Relaxed structures: Nb2PtNi

In Nb2PtNi, one Ni atom in 8 was replaced by Al, Zn or Pd. All runs used one cell of 32 atoms, in which the atoms and the lattice relaxed.

Nb2PtNi (P4/mmm), relaxed in HSE06:
{"group": "P4/mmm", "cell": {"a": 3.861, "c": 4.022}, "sites": [["Nb", "2e", 0, 0.5, 0.5], ["Ni", "1a", 0, 0, 0], ["Pt", "1c", 0.5, 0.5, 0]]}

Al substituting for Ni in Nb2PtNi (P4/mmm), 1 in 8, relaxed in r2SCAN:
{"group": "I4/mmm", "cell": {"a": 11.002, "c": 8.09}, "sites": [["Al", "2a", 0, 0, 0], ["Nb", "16k", 0.1242, 0.3758, 0.25], ["Nb", "16m", 0.1269, 0.1269, 0.2578], ["Ni", "2b", 0, 0, 0.5], ["Ni", "4c", 0, 0.5, 0], ["Ni", "8h", 0.2478, 0.2478, 0], ["Pt", "8i", 0, 0.2482, 0], ["Pt", "8j", 0, 0.2531, 0.5]]}

Al substituting for Ni in Nb2PtNi (P4/mmm), 1 in 8, relaxed in PBEsol:
{"group": "I4/mmm", "cell": {"a": 10.945, "c": 8.021}, "sites": [["Al", "2a", 0, 0, 0], ["Nb", "16k", 0.1242, 0.3758, 0.25], ["Nb", "16m", 0.127, 0.127, 0.2578], ["Ni", "2b", 0, 0, 0.5], ["Ni", "4c", 0, 0.5, 0], ["Ni", "8h", 0.2478, 0.2478, 0], ["Pt", "8i", 0, 0.2483, 0], ["Pt", "8j", 0, 0.253, 0.5]]}

Al substituting for Ni in Nb2PtNi (P4/mmm), 1 in 8, relaxed in HSE06:
{"group": "I4/mmm", "cell": {"a": 10.935, "c": 8.1}, "sites": [["Al", "2a", 0, 0, 0], ["Nb", "16k", 0.1243, 0.3757, 0.25], ["Nb", "16m", 0.1267, 0.1267, 0.2578], ["Ni", "2b", 0, 0, 0.5], ["Ni", "4c", 0, 0.5, 0], ["Ni", "8h", 0.2476, 0.2476, 0], ["Pt", "8i", 0, 0.2487, 0], ["Pt", "8j", 0, 0.2532, 0.5]]}

Zn substituting for Ni in Nb2PtNi (P4/mmm), 1 in 8, relaxed in r2SCAN:
{"group": "I4/mmm", "cell": {"a": 11.011, "c": 8.056}, "sites": [["Nb", "16k", 0.1246, 0.3754, 0.25], ["Nb", "16m", 0.1263, 0.1263, 0.2541], ["Ni", "2b", 0, 0, 0.5], ["Ni", "4c", 0, 0.5, 0], ["Ni", "8h", 0.2485, 0.2485, 0], ["Pt", "8i", 0, 0.251, 0], ["Pt", "8j", 0, 0.2517, 0.5], ["Zn", "2a", 0, 0, 0]]}

Zn substituting for Ni in Nb2PtNi (P4/mmm), 1 in 8, relaxed in PBEsol:
{"group": "I4/mmm", "cell": {"a": 10.951, "c": 7.99}, "sites": [["Nb", "16k", 0.1245, 0.3755, 0.25], ["Nb", "16m", 0.1264, 0.1264, 0.2542], ["Ni", "2b", 0, 0, 0.5], ["Ni", "4c", 0, 0.5, 0], ["Ni", "8h", 0.2486, 0.2486, 0], ["Pt", "8i", 0, 0.2509, 0], ["Pt", "8j", 0, 0.2516, 0.5], ["Zn", "2a", 0, 0, 0]]}

Zn substituting for Ni in Nb2PtNi (P4/mmm), 1 in 8, relaxed in HSE06:
{"group": "I4/mmm", "cell": {"a": 10.95, "c": 8.064}, "sites": [["Nb", "16k", 0.1245, 0.3755, 0.25], ["Nb", "16m", 0.1263, 0.1263, 0.2546], ["Ni", "2b", 0, 0, 0.5], ["Ni", "4c", 0, 0.5, 0], ["Ni", "8h", 0.2482, 0.2482, 0], ["Pt", "8i", 0, 0.2516, 0], ["Pt", "8j", 0, 0.2521, 0.5], ["Zn", "2a", 0, 0, 0]]}

Pd substituting for Ni in Nb2PtNi (P4/mmm), 1 in 8, relaxed in r2SCAN:
{"group": "I4/mmm", "cell": {"a": 11.022, "c": 8.052}, "sites": [["Nb", "16k", 0.1246, 0.3754, 0.25], ["Nb", "16m", 0.1264, 0.1264, 0.253], ["Ni", "2b", 0, 0, 0.5], ["Ni", "4c", 0, 0.5, 0], ["Ni", "8h", 0.2496, 0.2496, 0], ["Pd", "2a", 0, 0, 0], ["Pt", "8i", 0, 0.2525, 0], ["Pt", "8j", 0, 0.2506, 0.5]]}

Pd substituting for Ni in Nb2PtNi (P4/mmm), 1 in 8, relaxed in PBEsol:
{"group": "I4/mmm", "cell": {"a": 10.959, "c": 7.989}, "sites": [["Nb", "16k", 0.1245, 0.3755, 0.25], ["Nb", "16m", 0.1264, 0.1264, 0.2532], ["Ni", "2b", 0, 0, 0.5], ["Ni", "4c", 0, 0.5, 0], ["Ni", "8h", 0.2495, 0.2495, 0], ["Pd", "2a", 0, 0, 0], ["Pt", "8i", 0, 0.2522, 0], ["Pt", "8j", 0, 0.2506, 0.5]]}

Pd substituting for Ni in Nb2PtNi (P4/mmm), 1 in 8, relaxed in HSE06:
{"group": "I4/mmm", "cell": {"a": 10.951, "c": 8.063}, "sites": [["Nb", "16k", 0.1247, 0.3753, 0.25], ["Nb", "16m", 0.1262, 0.1262, 0.2528], ["Ni", "2b", 0, 0, 0.5], ["Ni", "4c", 0, 0.5, 0], ["Ni", "8h", 0.2497, 0.2497, 0], ["Pd", "2a", 0, 0, 0], ["Pt", "8i", 0, 0.2527, 0], ["Pt", "8j", 0, 0.2505, 0.5]]}
